Relaxed structures: Ba2LaTaO6

In Ba2LaTaO6, one La atom in 4 was replaced by Sc, Sr or Hf. All runs used one cell of 40 atoms, in which the atoms and the lattice relaxed.

Sc substituting for La in Ba2LaTaO6 (C2/m), 1 in 4, relaxed in r2SCAN:
{"group": "C2/m", "cell": {"a": 12.171, "b": 12.09, "c": 10.48, "beta": 125.23}, "sites": [["Ba", "4i", 0.1151, 0, 0.7537], ["Ba", "4i", 0.1442, 0.5, 0.7631], ["Ba", "8j", 0.1221, 0.2386, 0.2431], ["La", "2b", 0, 0.5, 0], ["La", "4h", 0, 0.2519, 0.5], ["O", "4i", 0.1037, 0, 0.2426], ["O", "4i", 0.1075, 0.5, 0.2806], ["O", "8j", 0.1081, 0.2635, 0.7742], ["O", "8j", 0.1368, 0.13, 0.0133], ["O", "8j", 0.1404, 0.1144, 0.506], ["O", "8j", 0.1595, 0.3652, 0.044], ["O", "8j", 0.1606, 0.3849, 0.549], ["Sc", "2a", 0, 0, 0], ["Ta", "4e", 0.25, 0.25, 0], ["Ta", "4i", 0.2475, 0.5, 0.5022]]}

Sc substituting for La in Ba2LaTaO6 (C2/m), 1 in 4, relaxed in PBEsol:
{"group": "C2/m", "cell": {"a": 12.097, "b": 11.999, "c": 10.395, "beta": 125.2}, "sites": [["Ba", "4i", 0.115, 0, 0.7529], ["Ba", "4i", 0.1456, 0.5, 0.7644], ["Ba", "8j", 0.1222, 0.2381, 0.2429], ["La", "2b", 0, 0.5, 0], ["La", "4h", 0, 0.2525, 0.5], ["O", "4i", 0.1013, 0, 0.2428], ["O", "4i", 0.1031, 0.5, 0.2795], ["O", "8j", 0.1044, 0.2658, 0.7738], ["O", "8j", 0.1371, 0.1298, 0.0148], ["O", "8j", 0.1417, 0.1151, 0.5092], ["O", "8j", 0.1626, 0.3659, 0.05], ["O", "8j", 0.1627, 0.3844, 0.5536], ["Sc", "2a", 0, 0, 0], ["Ta", "4e", 0.25, 0.25, 0], ["Ta", "4i", 0.2469, 0.5, 0.5017]]}

Sc substituting for La in Ba2LaTaO6 (C2/m), 1 in 4, relaxed in HSE06:
{"group": "C2/m", "cell": {"a": 12.139, "b": 12.076, "c": 10.467, "beta": 125.2}, "sites": [["Ba", "4i", 0.1149, 0, 0.7548], ["Ba", "4i", 0.1449, 0.5, 0.763], ["Ba", "8j", 0.1217, 0.2371, 0.2425], ["La", "2b", 0, 0.5, 0], ["La", "4h", 0, 0.252, 0.5], ["O", "4i", 0.1031, 0, 0.2415], ["O", "4i", 0.1081, 0.5, 0.2811], ["O", "8j", 0.1081, 0.2632, 0.7743], ["O", "8j", 0.1369, 0.13, 0.0135], ["O", "8j", 0.1395, 0.1145, 0.5041], ["O", "8j", 0.1592, 0.365, 0.0438], ["O", "8j", 0.1608, 0.3851, 0.5499], ["Sc", "2a", 0, 0, 0], ["Ta", "4e", 0.25, 0.25, 0], ["Ta", "4i", 0.2475, 0.5, 0.5021]]}

Sr substituting for La in Ba2LaTaO6 (C2/m), 1 in 4, spin-polarized, relaxed in r2SCAN:
{"group": "C2/m", "cell": {"a": 12.352, "b": 12.186, "c": 10.524, "beta": 124.96}, "sites": [["Ba", "4i", 0.1303, 0, 0.7579], ["Ba", "4i", 0.1335, 0.5, 0.7549], ["Ba", "8j", 0.1288, 0.2469, 0.2489], ["La", "2b", 0, 0.5, 0], ["La", "4h", 0, 0.2493, 0.5], ["O", "4i", 0.0977, 0.5, 0.2721], ["O", "4i", 0.1036, 0, 0.2808], ["O", "8j", 0.1002, 0.2464, 0.7736], ["O", "8j", 0.1563, 0.3656, 0.0383], ["O", "8j", 0.1568, 0.3841, 0.5382], ["O", "8j", 0.1608, 0.1156, 0.5462], ["O", "8j", 0.1619, 0.1359, 0.044], ["Sr", "2a", 0, 0, 0], ["Ta", "4e", 0.25, 0.25, 0], ["Ta", "4i", 0.2499, 0, 0.5015]]}

Sr substituting for La in Ba2LaTaO6 (C2/m), 1 in 4, spin-polarized, relaxed in PBEsol:
{"group": "C2/m", "cell": {"a": 12.267, "b": 12.091, "c": 10.428, "beta": 124.82}, "sites": [["Ba", "4i", 0.1309, 0, 0.7574], ["Ba", "4i", 0.1345, 0.5, 0.7552], ["Ba", "8j", 0.1301, 0.2471, 0.2494], ["La", "2b", 0, 0.5, 0], ["La", "4h", 0, 0.2495, 0.5], ["O", "4i", 0.0949, 0.5, 0.2717], ["O", "4i", 0.1009, 0, 0.2805], ["O", "8j", 0.0973, 0.2457, 0.7731], ["O", "8j", 0.1579, 0.3664, 0.0417], ["O", "8j", 0.1583, 0.3834, 0.5417], ["O", "8j", 0.1622, 0.1162, 0.5498], ["O", "8j", 0.1639, 0.1354, 0.0486], ["Sr", "2a", 0, 0, 0], ["Ta", "4e", 0.25, 0.25, 0], ["Ta", "4i", 0.2499, 0, 0.5015]]}

Hf substituting for La in Ba2LaTaO6 (C2/m), 1 in 4, spin-polarized, relaxed in r2SCAN:
{"group": "C2/m", "cell": {"a": 12.165, "b": 12.085, "c": 10.473, "beta": 125.05}, "sites": [["Ba", "4i", 0.1185, 0, 0.7517], ["Ba", "4i", 0.1418, 0.5, 0.7632], ["Ba", "8j", 0.1233, 0.2427, 0.2447], ["Hf", "2a", 0, 0, 0], ["La", "2b", 0, 0.5, 0], ["La", "4h", 0, 0.2524, 0.5], ["O", "4i", 0.1022, 0, 0.2405], ["O", "4i", 0.1088, 0.5, 0.2818], ["O", "8j", 0.109, 0.2628, 0.7745], ["O", "8j", 0.1335, 0.1269, 0.0137], ["O", "8j", 0.1404, 0.1144, 0.5068], ["O", "8j", 0.1587, 0.3657, 0.0432], ["O", "8j", 0.1617, 0.3846, 0.5501], ["Ta", "4e", 0.25, 0.25, 0], ["Ta", "4i", 0.2479, 0.5, 0.5025]]}

Hf substituting for La in Ba2LaTaO6 (C2/m), 1 in 4, spin-polarized, relaxed in PBEsol:
{"group": "C2/m", "cell": {"a": 12.097, "b": 11.997, "c": 10.381, "beta": 125.02}, "sites": [["Ba", "4i", 0.1185, 0, 0.75], ["Ba", "4i", 0.1438, 0.5, 0.7651], ["Ba", "8j", 0.1237, 0.2426, 0.2451], ["Hf", "2a", 0, 0, 0], ["La", "2b", 0, 0.5, 0], ["La", "4h", 0, 0.2531, 0.5], ["O", "4i", 0.1, 0, 0.2415], ["O", "4i", 0.1041, 0.5, 0.2808], ["O", "8j", 0.1052, 0.2649, 0.7742], ["O", "8j", 0.1344, 0.1273, 0.0155], ["O", "8j", 0.142, 0.115, 0.511], ["O", "8j", 0.162, 0.3665, 0.0496], ["O", "8j", 0.1642, 0.3839, 0.555], ["Ta", "4e", 0.25, 0.25, 0], ["Ta", "4i", 0.2475, 0.5, 0.5022]]}
